Relaxed structures: BaCaMg

In BaCaMg, every Ca atom was replaced by Sc or Sr. Each began in the structure of BaCaMg, and the atoms and the lattice relaxed within its symmetry.

BaCaMg (Imma), relaxed in PBEsol (our DFT code):
{"group": "Imma", "cell": {"a": 6.932, "b": 7.333, "c": 9.486}, "sites": [["Ba", "4e", 0, 0.25, 0.6149], ["Ca", "4a", 0, 0, 0], ["Mg", "4c", 0.25, 0.25, 0.25]]}

BaCaMg (Imma), relaxed in LAK (VASP):
{"group": "Imma", "cell": {"a": 7.166, "b": 7.56, "c": 9.663}, "sites": [["Ba", "4e", 0, 0.25, 0.6143], ["Ca", "4a", 0, 0, 0], ["Mg", "4c", 0.25, 0.25, 0.25]]}

BaCaMg (Imma), relaxed in vdW-DF2 (SIESTA):
{"group": "Imma", "cell": {"a": 7.102, "b": 7.32, "c": 9.78}, "sites": [["Ba", "4e", 0, 0.25, 0.6183], ["Ca", "4a", 0, 0, 0], ["Mg", "4c", 0.25, 0.25, 0.25]]}

BaScMg (Imma), relaxed in PBEsol (our DFT code):
{"group": "Imma", "cell": {"a": 6.315, "b": 6.562, "c": 9.502}, "sites": [["Ba", "4e", 0, 0.25, 0.3738], ["Mg", "4a", 0, 0, 0], ["Sc", "4d", 0.25, 0.25, 0.75]]}

BaScMg (Imma), relaxed in LAK (VASP):
{"group": "Imma", "cell": {"a": 6.357, "b": 6.944, "c": 9.842}, "sites": [["Ba", "4e", 0, 0.25, 0.127], ["Mg", "4b", 0, 0, 0.5], ["Sc", "4d", 0.25, 0.25, 0.75]]}

BaScMg (Imma), relaxed in vdW-DF2 (SIESTA):
{"group": "Imma", "cell": {"a": 6.434, "b": 6.869, "c": 9.654}, "sites": [["Ba", "4e", 0, 0.25, 0.1241], ["Mg", "4b", 0, 0, 0.5], ["Sc", "4d", 0.25, 0.25, 0.75]]}

BaSrMg (Imma), unstable to distortion according to a learned potential, relaxed in PBEsol (our DFT code):
{"group": "Imma", "cell": {"a": 7.166, "b": 7.66, "c": 9.681}, "sites": [["Ba", "4e", 0, 0.25, 0.6094], ["Mg", "4c", 0.25, 0.25, 0.25], ["Sr", "4a", 0, 0, 0]]}

BaSrMg (Imma), unstable to distortion according to a learned potential, relaxed in LAK (VASP):
{"group": "Imma", "cell": {"a": 7.394, "b": 8.099, "c": 9.759}, "sites": [["Ba", "4e", 0, 0.25, 0.606], ["Mg", "4c", 0.25, 0.25, 0.25], ["Sr", "4a", 0, 0, 0]]}

BaSrMg (Imma), unstable to distortion according to a learned potential, relaxed in vdW-DF2 (SIESTA):
{"group": "Imma", "cell": {"a": 7.316, "b": 7.603, "c": 10.005}, "sites": [["Ba", "4e", 0, 0.25, 0.6155], ["Mg", "4c", 0.25, 0.25, 0.25], ["Sr", "4a", 0, 0, 0]]}

BaSrMg (Imma), held on the lattice of BaCaMg, relaxed in r2SCAN (our DFT code):
{"group": "Imma", "cell": {"a": 7.134, "b": 7.494, "c": 9.642}, "sites": [["Ba", "4e", 0, 0.25, 0.6094], ["Mg", "4c", 0.25, 0.25, 0.25], ["Sr", "4a", 0, 0, 0]]}

BaSrMg (Imma), held on the lattice of BaCaMg, relaxed in PBEsol (our DFT code):
{"group": "Imma", "cell": {"a": 6.932, "b": 7.333, "c": 9.486}, "sites": [["Ba", "4e", 0, 0.25, 0.6116], ["Mg", "4c", 0.25, 0.25, 0.25], ["Sr", "4a", 0, 0, 0]]}

BaSrMg (Imma), held on the lattice of BaCaMg, relaxed in LAK (VASP):
{"group": "Imma", "cell": {"a": 7.168, "b": 7.558, "c": 9.662}, "sites": [["Ba", "4e", 0, 0.25, 0.6083], ["Mg", "4c", 0.25, 0.25, 0.25], ["Sr", "4a", 0, 0, 0]]}

BaSrMg (Imma), held on the lattice of BaCaMg, relaxed in vdW-DF2 (SIESTA):
{"group": "Imma", "cell": {"a": 7.102, "b": 7.319, "c": 9.781}, "sites": [["Ba", "4e", 0, 0.25, 0.6156], ["Mg", "4c", 0.25, 0.25, 0.25], ["Sr", "4a", 0, 0, 0]]}
